Relaxed structures: Ga4NAs2Sb

In Ga4NAs2Sb, every Sb atom was replaced by P or Bi. Each began in the structure of Ga4NAs2Sb, and the atoms and the lattice relaxed within its symmetry.

Ga4NAs2Sb (R3m), unstable to distortion according to a learned potential, relaxed in r2SCAN (VASP):
{"group": "R3m", "cell": {"a": 3.906, "c": 38.685}, "sites": [["As", "3a", 0, 0, 0.0593], ["As", "3a", 0, 0, 0.3071], ["Ga", "3a", 0, 0, 0.2435], ["Ga", "3a", 0, 0, 0.5149], ["Ga", "3a", 0, 0, 0.7483], ["Ga", "3a", 0, 0, 0.9957], ["N", "3a", 0, 0, 0.5646], ["Sb", "3a", 0, 0, 0.8166]]}

Ga4NAs2Sb (R3m), unstable to distortion according to a learned potential, relaxed in PBEsol (VASP):
{"group": "R3m", "cell": {"a": 3.889, "c": 38.739}, "sites": [["As", "3a", 0, 0, 0.6931], ["As", "3a", 0, 0, 0.9408], ["Ga", "3a", 0, 0, 0.0043], ["Ga", "3a", 0, 0, 0.2517], ["Ga", "3a", 0, 0, 0.4845], ["Ga", "3a", 0, 0, 0.7568], ["N", "3a", 0, 0, 0.4352], ["Sb", "3a", 0, 0, 0.1836]]}

Ga4NAs2P (R3m), relaxed in r2SCAN (VASP):
{"group": "R3m", "cell": {"a": 3.787, "c": 37.113}, "sites": [["As", "3a", 0, 0, 0.0634], ["As", "3a", 0, 0, 0.3065], ["Ga", "3a", 0, 0, 0.2407], ["Ga", "3a", 0, 0, 0.5076], ["Ga", "3a", 0, 0, 0.7553], ["Ga", "3a", 0, 0, 0.9979], ["N", "3a", 0, 0, 0.5603], ["P", "3a", 0, 0, 0.8183]]}

Ga4NAs2Bi (R3m), unstable to distortion according to a learned potential, relaxed in PBEsol (VASP):
{"group": "R3m", "cell": {"a": 3.902, "c": 39.534}, "sites": [["As", "3a", 0, 0, 0.0576], ["As", "3a", 0, 0, 0.3069], ["Bi", "3a", 0, 0, 0.8154], ["Ga", "3a", 0, 0, 0.2441], ["Ga", "3a", 0, 0, 0.5185], ["Ga", "3a", 0, 0, 0.7459], ["Ga", "3a", 0, 0, 0.995], ["N", "3a", 0, 0, 0.5665]]}
